Computed properties of Tl2In2BrCl5 (P1)

This crystal was built from TlInCl3 (R3) by replacing 16.7% of the Cl by Br in an ordered pattern.

How was it computed?
The geometry is from PBEsol (our DFT code, 420 eV cutoff). Single-point runs followed with G0W0@r2SCAN (VASP). Values from the machine-learned potential PET-OMAD-S follow a separate relaxation.

Computing times, on virtual CPUs of a shared AMD EPYC server
Method | k-points | One run
PBEsol (our DFT code) | 4×4×4 | 68 s on 1 CPU
r2SCAN (our DFT code) | 4×4×4 | 59 s on 1 CPU
HSE06 (VASP) | 2×2×2 | not given
G0W0@r2SCAN (VASP) | 2×2×2 | not given
evGW0@PBEsol (VASP) | 2×2×2 | not given
PET-OMAD-S | n/a | under 1 s on 1 CPU
One run is the wall time to compute the 10-atom cell from scratch, at fixed geometry with those k-points, plus any analysis of its bands, orbitals and charges, which differs between methods.

The G0W0@r2SCAN gap is rough, as its basis and k-mesh aren't fully converged. Spin-orbit coupling is left out of the properties listed below, though the crystal holds Tl. The formation energy's elemental references include the Br2 molecule.

What does the calculation predict?
Property | PBEsol | G0W0@r2SCAN | PET-OMAD-S
Band gap (eV) | 1.60 | 3.32 | n/a
Formation energy (eV/atom) | −1.009 | n/a | −0.992
Volume per atom (Å³) | 31.74 | n/a | 31.60
Mean static permittivity | 14.4 | n/a | n/a

In PBEsol the gap is indirect; the valence edge is mainly In s and Cl p. The self-consistent evGW0@PBEsol in the program VASP gives a band gap of 3.23 eV. TM in the program VASP has no result, as its relaxation didn't settle in 14 steps.

What is known of its stability?
At 0 K, PBEsol finds no imaginary vibration at the zone centre, though PET-OMAD-S finds a vibration that is very soft or unstable.

Where are the atoms?
The crystal is triclinic (P1). Its primitive cell in POSCAR format:
Tl2In2BrCl5
1.0
3.7589 -2.3304 -6.4147
-3.6442 -2.2678 -6.3671
0.0038 4.4304 -6.3339
Br Cl In Tl
1 5 2 2
Direct
0.9847 0.1402 0.5164
0.162 0.526 0.9769
0.551 0.9727 0.1545
0.4255 0.0913 0.616
0.0737 0.6219 0.4237
0.6048 0.4302 0.0969
0.782 0.7771 0.7969
0.299 0.2933 0.2915
0.0052 0.9995 0.9958
0.4867 0.5222 0.5057